Relaxed structures: WSe2

Hydrostatic pressure was applied to WSe2. The atoms and the lattice relaxed at each pressure.

WSe2 (P63/mmc), at 0.5 GPa, relaxed in PBE+D3(BJ):
{"group": "P6_3/mmc", "cell": {"a": 3.273, "c": 12.709}, "sites": [["Se", "4f", "1/3", "2/3", 0.6174], ["W", "2c", "1/3", "2/3", 0.25]]}

WSe2 (P63/mmc), at 1 GPa, relaxed in PBE+D3(BJ):
{"group": "P6_3/mmc", "cell": {"a": 3.268, "c": 12.639}, "sites": [["Se", "4f", "1/3", "2/3", 0.6166], ["W", "2c", "1/3", "2/3", 0.25]]}

WSe2 (P63/mmc), at 2 GPa, relaxed in PBE+D3(BJ):
{"group": "P6_3/mmc", "cell": {"a": 3.258, "c": 12.522}, "sites": [["Se", "4f", "1/3", "2/3", 0.6153], ["W", "2c", "1/3", "2/3", 0.25]]}
